Computed properties of Sc2Pb3Ge (Pm)

This crystal was built from ScGe2 (Cmcm) by replacing 75% of the Ge by Pb in an ordered pattern.

Method
Our DFT code relaxed the cell in r2SCAN, with our DFT code's soft PAW datasets, plane waves to 500 eV, Gaussian smearing of 0.1 eV. That geometry also served for the hybrid HISS (our DFT code). A copy was also relaxed with PBEsol (our DFT code) and the machine-learned potential PET-OMat-S.

Computing times, on virtual CPUs of a shared AMD EPYC server
Method | k-points | One run
r2SCAN (our DFT code) | 9×9×5 | 2.3 min on 1 CPU
r2SCAN (VASP) | 9×9×5 | not given
PBEsol (our DFT code) | 9×9×5 | 72 s on 1 CPU
r2SCAN+SOC (our DFT code) | 9×9×5 | 2.8 min on 2 CPUs
MGGAC (VASP) | 9×9×5 | not given
HSE06 (our DFT code) | 7×7×4 | 94 s on 4 CPUs
HISS (our DFT code) | 7×7×4 | 84 s on 4 CPUs
PET-OMat-S | n/a | under 1 s on 1 CPU
One run is the wall time to compute the 6-atom cell from scratch, at fixed geometry with those k-points, plus any analysis of its bands, orbitals and charges, which differs between methods.

To within 0.02 Å, the relaxed crystal has the higher symmetry Amm2. In a test of crystals so near a higher symmetry, about one in twenty had stopped over 1 meV per atom short of its minimum. HISS tends to make a metal's bands too wide and its moments too large, so a GGA is often nearer to measurement. HISS is a doubly range-separated hybrid on PBE, with exact exchange only at middle range. The density of states is a broadened average over interpolated bands, and can be 20% or more from the value at the Fermi level itself.

Structure
data_Sc2Pb3Ge
_symmetry_space_group_name_H-M 'Pm'
_symmetry_Int_Tables_number 6
_cell_length_a 4.185
_cell_length_b 4.284
_cell_length_c 8.329
_cell_angle_alpha 90
_cell_angle_beta 104.51
_cell_angle_gamma 90
loop_
_atom_site_label
_atom_site_fract_x
_atom_site_fract_y
_atom_site_fract_z
Sc1 0.1043 0.5 0.2087
Sc2 0.8952 0 0.7894
Pb1 0.4314 0.5 0.8622
Pb2 0.5683 0 0.1362
Pb3 0.7486 0.5 0.4975
Ge1 0.2523 0 0.5059

Properties
Property | r2SCAN | PBEsol | PET-OMat-S | HISS
Formation energy (eV/atom) | −0.327 | −0.320 | −0.257 | n/a
Volume per atom (Å³) | 24.09 | 23.34 | 24.58 | n/a
Bulk modulus (GPa) | n/a | n/a | 55 | n/a
Density of states at E_F (states/eV per atom) | 0.49 | 0.55 | n/a | 0.41

It has no band gap in r2SCAN, and the states at the Fermi level are mainly Sc d and Pb p. It has none in HSE06 or HISS either.

Stability
At 0 K, PET-OMat-S finds no imaginary vibration in a supercell of 24 atoms.